Crystal record: CuCdGe2As4 (I-4)

This crystal was built from BeCdGe2As4 (I-4) by replacing Be by Cu.

We optimised the atoms and lattice with plane-wave r2SCAN in VASP, keeping the symmetry. For comparison we relaxed it with PBEsol (GPAW) and the machine-learned potential MACE-MPA-0.

Computing times, on virtual CPUs of a shared Intel Xeon server
Method | k-points | One run
r2SCAN (VASP) | 9×9×9 | not given
r2SCAN (GPAW) | 9×9×9 | 4.8 min on 8 CPUs
PBEsol (GPAW) | 9×9×9 | 3 min on 4 CPUs
MACE-MPA-0 | n/a | under 1 s on 1 CPU
One run is the wall time to compute the 8-atom cell from scratch, at fixed geometry with those k-points, plus any analysis of its bands, orbitals and charges, which differs between methods.

The density of states is a broadened average over interpolated bands, and can be 20% or more from the value at the Fermi level itself.

Property | r2SCAN | PBEsol | MACE-MPA-0
Formation energy (eV/atom) | −0.067 | 0.005 | −0.051
Volume per atom (Å³) | 23.24 | 23.03 | 24.16
Bulk modulus (GPa) | n/a | n/a | 57
Density of states at E_F (states/eV per atom) | 0.46 | 0.44 | n/a

It has no band gap in r2SCAN, and the states at the Fermi level are mainly As p and Cu d.

At 0 K, MACE-MPA-0 finds no imaginary vibration in a supercell of 64 atoms.

Tetragonal, I-4 (No. 82), with a = 5.763 Å, c = 11.198 Å
Cu 2a (0, 0, 0)
Ge 2b (0, 0, 1/2), 2c (0, 1/2, 1/4)
As 8g (0.230, 0.256, 0.1160)
Cd 2d (1/2, 0, 1/4)